Relaxed structures: TiAl2

Films of TiAl2 with (001) faces were cut to different thicknesses. Each has the bulk's composition, and bare surfaces. The in-plane lattice was held at the bulk's, and all atoms relaxed.

TiAl2 (I41/amd), relaxed in WC (SIESTA):
{"group": "I4_1/amd", "origin": 2, "cell": {"a": 3.946, "c": 24.159}, "sites": [["Al", "8e", 0, 0.25, 0.125], ["Al", "8e", 0, 0.25, 0.7887], ["Ti", "8e", 0, 0.25, 0.2969]]}

The (001) surface of TiAl2 (I41/amd), 6.0 Å film, relaxed in r2SCAN (VASP):
6
Lattice="3.9477 0 0 0 3.9477 0 0 0 17.1714" pbc="T T F"
Al 0 0 6.509
Ti 1.974 1.974 6.746
Al 1.974 0 8.586
Al 0 1.974 8.586
Ti 1.974 1.974 10.426
Al 0 0 10.663

The (001) surface of TiAl2 (I41/amd), 6.0 Å film, relaxed in WC (SIESTA):
6
Lattice="3.9456 0 0 0 3.9456 0 0 0 17.1714" pbc="T T F"
Al 0 0 6.476
Ti 1.973 1.973 6.747
Al 1.973 0 8.586
Al 0 1.973 8.586
Ti 1.973 1.973 10.425
Al 0 0 10.696

The (001) surface of TiAl2 (I41/amd), 12.1 Å film, relaxed in r2SCAN (VASP):
12
Lattice="3.9477 0 0 0 3.9477 0 0 0 23.2029" pbc="T T F"
Al 0 0 6.482
Ti 1.974 1.974 6.737
Al 1.974 0 8.562
Al 0 1.974 8.559
Ti 1.974 1.974 10.469
Al 0 0 10.656
Al 0 1.974 12.547
Ti 1.974 0 12.734
Al 0 0 14.644
Al 1.974 1.974 14.641
Ti 1.974 0 16.465
Al 0 1.974 16.721

The (001) surface of TiAl2 (I41/amd), 12.1 Å film, relaxed in WC (SIESTA):
12
Lattice="3.9456 0 0 0 3.9456 0 0 0 23.2029" pbc="T T F"
Al 0 0 6.455
Ti 1.973 1.973 6.745
Al 1.973 0 8.565
Al 0 1.973 8.563
Ti 1.973 1.973 10.477
Al 0 0 10.657
Al 0 1.973 12.546
Ti 1.973 0 12.726
Al 0 0 14.64
Al 1.973 1.973 14.638
Ti 1.973 0 16.458
Al 0 1.973 16.748

The (001) surface of TiAl2 (I41/amd), 18.1 Å film, relaxed in r2SCAN (VASP):
18
Lattice="3.9477 0 0 0 3.9477 0 0 0 29.2343" pbc="T T F"
Al 0 0 6.482
Ti 1.974 1.974 6.735
Al 1.974 0 8.557
Al 0 1.974 8.558
Ti 1.974 1.974 10.465
Al 0 0 10.65
Al 0 1.974 12.531
Ti 1.974 0 12.73
Al 0 0 14.619
Al 1.974 1.974 14.615
Ti 1.974 0 16.504
Al 0 1.974 16.703
Al 1.974 1.974 18.584
Ti 0 0 18.769
Al 1.974 0 20.677
Al 0 1.974 20.676
Ti 0 0 22.5
Al 1.974 1.974 22.752

The (001) surface of TiAl2 (I41/amd), 18.1 Å film, relaxed in WC (SIESTA):
18
Lattice="3.9456 0 0 0 3.9456 0 0 0 29.2343" pbc="T T F"
Al 0 0 6.455
Ti 1.973 1.973 6.742
Al 1.973 0 8.561
Al 0 1.973 8.563
Ti 1.973 1.973 10.475
Al 0 0 10.652
Al 0 1.973 12.531
Ti 1.973 0 12.727
Al 0 0 14.618
Al 1.973 1.973 14.616
Ti 1.973 0 16.508
Al 0 1.973 16.704
Al 1.973 1.973 18.582
Ti 0 0 18.76
Al 1.973 0 20.673
Al 0 1.973 20.672
Ti 0 0 22.493
Al 1.973 1.973 22.779
